Relaxed structures: VPt3

In VPt3, one Pt atom in 24 (site 1 of 2) was replaced by Ni, Pd or Au. All runs used one cell of 32 atoms, in which the atoms and the lattice relaxed.

Ni substituting for Pt (site 1 of 2) in VPt3 (I4/mmm), 1 in 24, spin-polarized, relaxed in r2SCAN (doubtful):
{"group": "P4/mmm", "cell": {"a": 7.714, "c": 7.845}, "sites": [["Ni", "1b", 0, 0, 0.5], ["Pt", "1d", 0.5, 0.5, 0.5], ["Pt", "2e", 0, 0.5, 0.5], ["Pt", "4j", 0.2475, 0.2475, 0], ["Pt", "8s", 0, 0.2464, 0.2569], ["Pt", "8t", 0.2494, 0.5, 0.2494], ["V", "1a", 0, 0, 0], ["V", "1c", 0.5, 0.5, 0], ["V", "2f", 0, 0.5, 0], ["V", "4k", 0.249, 0.249, 0.5]]}

Ni substituting for Pt (site 1 of 2) in VPt3 (I4/mmm), 1 in 24, spin-polarized, relaxed in PBEsol:
{"group": "P4/mmm", "cell": {"a": 7.672, "c": 7.757}, "sites": [["Ni", "1b", 0, 0, 0.5], ["Pt", "1d", 0.5, 0.5, 0.5], ["Pt", "2e", 0, 0.5, 0.5], ["Pt", "4j", 0.248, 0.248, 0], ["Pt", "8s", 0, 0.2463, 0.2562], ["Pt", "8t", 0.2491, 0.5, 0.2494], ["V", "1a", 0, 0, 0], ["V", "1c", 0.5, 0.5, 0], ["V", "2f", 0, 0.5, 0], ["V", "4k", 0.2478, 0.2478, 0.5]]}

Ni substituting for Pt (site 1 of 2) in VPt3 (I4/mmm), 1 in 24, spin-polarized, relaxed in r2SCAN+rVV10 (doubtful):
{"group": "P4/mmm", "cell": {"a": 7.685, "c": 7.818}, "sites": [["Ni", "1b", 0, 0, 0.5], ["Pt", "1d", 0.5, 0.5, 0.5], ["Pt", "2e", 0, 0.5, 0.5], ["Pt", "4j", 0.2476, 0.2476, 0], ["Pt", "8s", 0, 0.2464, 0.2568], ["Pt", "8t", 0.2494, 0.5, 0.2495], ["V", "1a", 0, 0, 0], ["V", "1c", 0.5, 0.5, 0], ["V", "2f", 0, 0.5, 0], ["V", "4k", 0.2488, 0.2488, 0.5]]}

Pd substituting for Pt (site 1 of 2) in VPt3 (I4/mmm), 1 in 24, spin-polarized, relaxed in r2SCAN:
{"group": "P4/mmm", "cell": {"a": 7.725, "c": 7.886}, "sites": [["Pd", "1b", 0, 0, 0.5], ["Pt", "1d", 0.5, 0.5, 0.5], ["Pt", "2e", 0, 0.5, 0.5], ["Pt", "4j", 0.2497, 0.2497, 0], ["Pt", "8s", 0, 0.2495, 0.2505], ["Pt", "8t", 0.2498, 0.5, 0.25], ["V", "1a", 0, 0, 0], ["V", "1c", 0.5, 0.5, 0], ["V", "2f", 0, 0.5, 0], ["V", "4k", 0.2509, 0.2509, 0.5]]}

Pd substituting for Pt (site 1 of 2) in VPt3 (I4/mmm), 1 in 24, spin-polarized, relaxed in PBEsol:
{"group": "P4/mmm", "cell": {"a": 7.68, "c": 7.805}, "sites": [["Pd", "1b", 0, 0, 0.5], ["Pt", "1d", 0.5, 0.5, 0.5], ["Pt", "2e", 0, 0.5, 0.5], ["Pt", "4j", 0.2498, 0.2498, 0], ["Pt", "8s", 0, 0.2495, 0.2506], ["Pt", "8t", 0.2498, 0.5, 0.25], ["V", "1a", 0, 0, 0], ["V", "1c", 0.5, 0.5, 0], ["V", "2f", 0, 0.5, 0], ["V", "4k", 0.2505, 0.2505, 0.5]]}

Pd substituting for Pt (site 1 of 2) in VPt3 (I4/mmm), 1 in 24, spin-polarized, relaxed in r2SCAN+rVV10:
{"group": "P4/mmm", "cell": {"a": 7.697, "c": 7.857}, "sites": [["Pd", "1b", 0, 0, 0.5], ["Pt", "1d", 0.5, 0.5, 0.5], ["Pt", "2e", 0, 0.5, 0.5], ["Pt", "4j", 0.2497, 0.2497, 0], ["Pt", "8s", 0, 0.2495, 0.2505], ["Pt", "8t", 0.2498, 0.5, 0.25], ["V", "1a", 0, 0, 0], ["V", "1c", 0.5, 0.5, 0], ["V", "2f", 0, 0.5, 0], ["V", "4k", 0.2508, 0.2508, 0.5]]}

Pd substituting for Pt (site 1 of 2) in VPt3 (I4/mmm), 1 in 24, spin-polarized, relaxed in HSE06:
{"group": "P4/mmm", "cell": {"a": 7.754, "c": 7.888}, "sites": [["Pd", "1b", 0, 0, 0.5], ["Pt", "1d", 0.5, 0.5, 0.5], ["Pt", "2e", 0, 0.5, 0.5], ["Pt", "4j", 0.2499, 0.2499, 0], ["Pt", "8s", 0, 0.2507, 0.2494], ["Pt", "8t", 0.2493, 0.5, 0.2493], ["V", "1a", 0, 0, 0], ["V", "1c", 0.5, 0.5, 0], ["V", "2f", 0, 0.5, 0], ["V", "4k", 0.2504, 0.2504, 0.5]]}

Au substituting for Pt (site 1 of 2) in VPt3 (I4/mmm), 1 in 24, spin-polarized, relaxed in r2SCAN:
{"group": "P4/mmm", "cell": {"a": 7.739, "c": 7.905}, "sites": [["Au", "1b", 0, 0, 0.5], ["Pt", "1d", 0.5, 0.5, 0.5], ["Pt", "2e", 0, 0.5, 0.5], ["Pt", "4j", 0.2499, 0.2499, 0], ["Pt", "8s", 0, 0.2511, 0.248], ["Pt", "8t", 0.2502, 0.5, 0.2498], ["V", "1a", 0, 0, 0], ["V", "1c", 0.5, 0.5, 0], ["V", "2f", 0, 0.5, 0], ["V", "4k", 0.2543, 0.2543, 0.5]]}

Au substituting for Pt (site 1 of 2) in VPt3 (I4/mmm), 1 in 24, spin-polarized, relaxed in PBEsol:
{"group": "P4/mmm", "cell": {"a": 7.688, "c": 7.831}, "sites": [["Au", "1b", 0, 0, 0.5], ["Pt", "1d", 0.5, 0.5, 0.5], ["Pt", "2e", 0, 0.5, 0.5], ["Pt", "4j", 0.2504, 0.2504, 0], ["Pt", "8s", 0, 0.2511, 0.2481], ["Pt", "8t", 0.2501, 0.5, 0.25], ["V", "1a", 0, 0, 0], ["V", "1c", 0.5, 0.5, 0], ["V", "2f", 0, 0.5, 0], ["V", "4k", 0.254, 0.254, 0.5]]}

Au substituting for Pt (site 1 of 2) in VPt3 (I4/mmm), 1 in 24, spin-polarized, relaxed in r2SCAN+rVV10:
{"group": "P4/mmm", "cell": {"a": 7.709, "c": 7.877}, "sites": [["Au", "1b", 0, 0, 0.5], ["Pt", "1d", 0.5, 0.5, 0.5], ["Pt", "2e", 0, 0.5, 0.5], ["Pt", "4j", 0.2499, 0.2499, 0], ["Pt", "8s", 0, 0.2511, 0.2481], ["Pt", "8t", 0.2502, 0.5, 0.2498], ["V", "1a", 0, 0, 0], ["V", "1c", 0.5, 0.5, 0], ["V", "2f", 0, 0.5, 0], ["V", "4k", 0.2541, 0.2541, 0.5]]}

Au substituting for Pt (site 1 of 2) in VPt3 (I4/mmm), 1 in 24, spin-polarized, relaxed in HSE06:
{"group": "P4/mmm", "cell": {"a": 7.761, "c": 7.913}, "sites": [["Au", "1b", 0, 0, 0.5], ["Pt", "1d", 0.5, 0.5, 0.5], ["Pt", "2e", 0, 0.5, 0.5], ["Pt", "4j", 0.2527, 0.2527, 0], ["Pt", "8s", 0, 0.2512, 0.2459], ["Pt", "8t", 0.2497, 0.5, 0.2505], ["V", "1a", 0, 0, 0], ["V", "1c", 0.5, 0.5, 0], ["V", "2f", 0, 0.5, 0], ["V", "4k", 0.2532, 0.2532, 0.5]]}
